Tetragonal YZn2Sn2 from first principles

YZn2Sn2 was modelled from YCu2Sn2 (P4/nmm) by replacing Cu by Zn.

PBEsol: plane-wave DFT, gave the structure
HSE06: hybrid DFT, relaxed for itself
PET-OMat-S: machine-learned potential, relaxed for itself
r2SCAN: meta-GGA DFT, relaxed for itself

Computing times, on virtual CPUs of a shared AMD EPYC server
Method | k-points | One run
PBEsol | 7×7×3 | 26 s on 1 CPU
r2SCAN | 7×7×3 | 31 s on 1 CPU
HSEsol | 7×7×3 | 49 s on 6 CPUs
HSE06 | 7×7×3 | 51 s on 6 CPUs
PET-OMat-S | n/a | under 1 s on 1 CPU
One run is the wall time to compute the 10-atom cell from scratch, at fixed geometry with those k-points, plus any analysis of its bands, orbitals and charges, which differs between methods.

A machine-learned potential finds that this structure, once disturbed, distorts and gains at least 34 meV per atom. HSE06 tends to make a metal's bands too wide and its moments too large, so a GGA is often nearer to measurement. The density of states is a broadened average over interpolated bands, and can be 20% or more from the value at the Fermi level itself.

The crystal is tetragonal (P4/nmm). Its primitive cell in extended XYZ format, in Å:
10
Lattice="-4.4063 0 0 0 -4.4063 0 0 0 11.3255" pbc="T T T"
Zn 0 0 0
Zn -2.203 -2.203 0
Zn -2.203 0 7.256
Zn 0 -2.203 4.069
Y -2.203 0 2.903
Y 0 -2.203 8.422
Sn 0 0 5.663
Sn -2.203 -2.203 5.663
Sn -2.203 0 9.768
Sn 0 -2.203 1.557

Property | PBEsol | HSE06 | PET-OMat-S | r2SCAN
Formation energy (eV/atom) | −0.220 | −0.217 | −0.205 | −0.204
Volume per atom (Å³) | 21.99 | 22.89 | 23.29 | 22.57
Density of states at E_F (states/eV per atom) | 0.49 | 0.38 | n/a | 0.42
Highest phonon at Γ (cm⁻¹) | n/a | n/a | 227 | 228

It has no band gap in PBEsol, and the states at the Fermi level are mainly Y d and Sn p. It has none in HSEsol or HSE06 either.

At 0 K, r2SCAN finds it unstable, with imaginary vibration at the zone centre (down to 57i cm⁻¹).